Relaxed structures: Nb3W3Zn4

Biaxial strain was applied to Nb3W3Zn4 in the (010) plane. Positive strain is tensile. Indices refer to the conventional cell of the ordered crystal (Amm2). On the tetragonal axes of the simpler crystal in which Nb and W aren't told apart, (010) is of the type {110}. The atoms and the rest of the lattice relaxed, so that the only stress is the imposed one.

Nb3W3Zn4 (Amm2), -1.2% biaxial strain in the (010) plane, relaxed in PBE (VASP):
{"group": "Amm2", "cell": {"a": 3.39, "b": 9.675, "c": 9.472}, "sites": [["Nb", "2b", 0.5, 0, 0.1772], ["Nb", "4e", 0.5, 0.1801, 0.501], ["W", "2b", 0.5, 0, 0.8217], ["W", "4d", 0, 0.2471, 0.7502], ["Zn", "2a", 0, 0, 0.3767], ["Zn", "2a", 0, 0, 0.6245], ["Zn", "4d", 0, 0.1221, 0.9988]]}

Nb3W3Zn4 (Amm2), -2.4% biaxial strain in the (010) plane, relaxed in PBE (VASP):
{"group": "Amm2", "cell": {"a": 3.349, "b": 9.774, "c": 9.357}, "sites": [["Nb", "2b", 0.5, 0, 0.1762], ["Nb", "4e", 0.5, 0.181, 0.5009], ["W", "2b", 0.5, 0, 0.823], ["W", "4d", 0, 0.2472, 0.75], ["Zn", "2a", 0, 0, 0.3768], ["Zn", "2a", 0, 0, 0.6245], ["Zn", "4d", 0, 0.1219, 0.9988]]}

Nb3W3Zn4 (Amm2), -3.6% biaxial strain in the (010) plane, relaxed in PBE (VASP):
{"group": "Amm2", "cell": {"a": 3.308, "b": 9.884, "c": 9.242}, "sites": [["Nb", "2b", 0.5, 0, 0.1751], ["Nb", "4e", 0.5, 0.1819, 0.5007], ["W", "2b", 0.5, 0, 0.8244], ["W", "4d", 0, 0.2472, 0.7499], ["Zn", "2a", 0, 0, 0.377], ["Zn", "2a", 0, 0, 0.6245], ["Zn", "4d", 0, 0.1219, 0.9989]]}

Nb3W3Zn4 (Amm2), -3.6% biaxial strain in the (010) plane, other dimensions held, relaxed in PBE (VASP):
{"group": "Amm2", "cell": {"a": 3.308, "b": 9.583, "c": 9.242}, "sites": [["Nb", "2b", 0.5, 0, 0.1765], ["Nb", "4e", 0.5, 0.1803, 0.5007], ["W", "2b", 0.5, 0, 0.8228], ["W", "4d", 0, 0.2474, 0.7501], ["Zn", "2a", 0, 0, 0.3767], ["Zn", "2a", 0, 0, 0.6242], ["Zn", "4d", 0, 0.122, 0.9991]]}
